Relaxed structures: ZrTiMoCu

In ZrTiMoCu, one Ti atom in 8 was replaced by Mg, Cr or Hf. All runs used one cell of 32 atoms, in which the atoms and the lattice relaxed.

Mg substituting for Ti in ZrTiMoCu (F-43m), 1 in 8, relaxed in r2SCAN:
{"group": "F-43m", "cell": {"a": 12.818}, "sites": [["Cu", "16e", 0.1234, 0.1234, 0.8766], ["Cu", "16e", 0.1263, 0.1263, 0.3737], ["Mg", "4d", 0.25, 0.25, 0.75], ["Mo", "16e", 0.1213, 0.1213, 0.6213], ["Mo", "16e", 0.1253, 0.1253, 0.1253], ["Ti", "4c", 0.25, 0.25, 0.25], ["Ti", "24f", 0, 0, 0.2531], ["Zr", "4a", 0, 0, 0], ["Zr", "4b", 0, 0, 0.5], ["Zr", "24g", 0.0019, 0.25, 0.75]]}

Mg substituting for Ti in ZrTiMoCu (F-43m), 1 in 8, relaxed in PBEsol:
{"group": "F-43m", "cell": {"a": 12.713}, "sites": [["Cu", "16e", 0.1234, 0.1234, 0.8766], ["Cu", "16e", 0.1262, 0.1262, 0.3738], ["Mg", "4d", 0.25, 0.25, 0.75], ["Mo", "16e", 0.1212, 0.1212, 0.6212], ["Mo", "16e", 0.1253, 0.1253, 0.1253], ["Ti", "4c", 0.25, 0.25, 0.25], ["Ti", "24f", 0, 0, 0.2531], ["Zr", "4a", 0, 0, 0], ["Zr", "4b", 0, 0, 0.5], ["Zr", "24g", 0.0018, 0.25, 0.75]]}

Mg substituting for Ti in ZrTiMoCu (F-43m), 1 in 8, relaxed in r2SCAN+rVV10:
{"group": "F-43m", "cell": {"a": 12.778}, "sites": [["Cu", "16e", 0.1234, 0.1234, 0.8766], ["Cu", "16e", 0.1262, 0.1262, 0.3738], ["Mg", "4d", 0.25, 0.25, 0.75], ["Mo", "16e", 0.1214, 0.1214, 0.6214], ["Mo", "16e", 0.1253, 0.1253, 0.1253], ["Ti", "4c", 0.25, 0.25, 0.25], ["Ti", "24f", 0, 0, 0.253], ["Zr", "4a", 0, 0, 0], ["Zr", "4b", 0, 0, 0.5], ["Zr", "24g", 0.0019, 0.25, 0.75]]}

Cr substituting for Ti in ZrTiMoCu (F-43m), 1 in 8, spin-polarized, relaxed in r2SCAN:
{"group": "F-43m", "cell": {"a": 12.791}, "sites": [["Cr", "4d", 0.25, 0.25, 0.75], ["Cu", "16e", 0.1249, 0.1249, 0.8751], ["Cu", "16e", 0.1251, 0.1251, 0.3749], ["Mo", "16e", 0.1252, 0.1252, 0.1252], ["Mo", "16e", 0.1258, 0.1258, 0.6258], ["Ti", "4c", 0.25, 0.25, 0.25], ["Ti", "24f", 0, 0, 0.2513], ["Zr", "4a", 0, 0, 0], ["Zr", "4b", 0, 0, 0.5], ["Zr", "24g", 0.0007, 0.25, 0.75]]}

Cr substituting for Ti in ZrTiMoCu (F-43m), 1 in 8, spin-polarized, relaxed in PBEsol:
{"group": "F-43m", "cell": {"a": 12.669}, "sites": [["Cr", "4d", 0.25, 0.25, 0.75], ["Cu", "16e", 0.1247, 0.1247, 0.3753], ["Cu", "16e", 0.1259, 0.1259, 0.8741], ["Mo", "16e", 0.1251, 0.1251, 0.1251], ["Mo", "16e", 0.1276, 0.1276, 0.6276], ["Ti", "4c", 0.25, 0.25, 0.25], ["Ti", "24f", 0, 0, 0.2503], ["Zr", "4a", 0, 0, 0], ["Zr", "4b", 0, 0, 0.5], ["Zr", "24g", 0.0004, 0.25, 0.75]]}

Cr substituting for Ti in ZrTiMoCu (F-43m), 1 in 8, spin-polarized, relaxed in r2SCAN+rVV10:
{"group": "F-43m", "cell": {"a": 12.75}, "sites": [["Cr", "4d", 0.25, 0.25, 0.75], ["Cu", "16e", 0.125, 0.125, 0.875], ["Cu", "16e", 0.1251, 0.1251, 0.3749], ["Mo", "16e", 0.1252, 0.1252, 0.1252], ["Mo", "16e", 0.1258, 0.1258, 0.6258], ["Ti", "4c", 0.25, 0.25, 0.25], ["Ti", "24f", 0, 0, 0.2512], ["Zr", "4a", 0, 0, 0], ["Zr", "4b", 0, 0, 0.5], ["Zr", "24g", 0.0007, 0.25, 0.75]]}

Hf substituting for Ti in ZrTiMoCu (F-43m), 1 in 8, relaxed in r2SCAN:
{"group": "F-43m", "cell": {"a": 12.851}, "sites": [["Cu", "16e", 0.1234, 0.1234, 0.8766], ["Cu", "16e", 0.1249, 0.1249, 0.3751], ["Hf", "4d", 0.25, 0.25, 0.75], ["Mo", "16e", 0.1231, 0.1231, 0.6231], ["Mo", "16e", 0.1249, 0.1249, 0.1249], ["Ti", "4c", 0.25, 0.25, 0.25], ["Ti", "24f", 0, 0, 0.25], ["Zr", "4a", 0, 0, 0], ["Zr", "4b", 0, 0, 0.5], ["Zr", "24g", 0.0012, 0.25, 0.25]]}

Hf substituting for Ti in ZrTiMoCu (F-43m), 1 in 8, relaxed in PBEsol:
{"group": "F-43m", "cell": {"a": 12.742}, "sites": [["Cu", "16e", 0.1233, 0.1233, 0.8767], ["Cu", "16e", 0.1249, 0.1249, 0.3751], ["Hf", "4d", 0.25, 0.25, 0.75], ["Mo", "16e", 0.1231, 0.1231, 0.6231], ["Mo", "16e", 0.125, 0.125, 0.125], ["Ti", "4c", 0.25, 0.25, 0.25], ["Ti", "24f", 0, 0, 0.2501], ["Zr", "4a", 0, 0, 0], ["Zr", "4b", 0, 0, 0.5], ["Zr", "24g", 0.0011, 0.25, 0.25]]}

Hf substituting for Ti in ZrTiMoCu (F-43m), 1 in 8, relaxed in r2SCAN+rVV10:
{"group": "F-43m", "cell": {"a": 12.811}, "sites": [["Cu", "16e", 0.1234, 0.1234, 0.8766], ["Cu", "16e", 0.1249, 0.1249, 0.3751], ["Hf", "4d", 0.25, 0.25, 0.75], ["Mo", "16e", 0.1231, 0.1231, 0.6231], ["Mo", "16e", 0.1249, 0.1249, 0.1249], ["Ti", "4c", 0.25, 0.25, 0.25], ["Ti", "24f", 0, 0, 0.25], ["Zr", "4a", 0, 0, 0], ["Zr", "4b", 0, 0, 0.5], ["Zr", "24g", 0.0012, 0.25, 0.25]]}
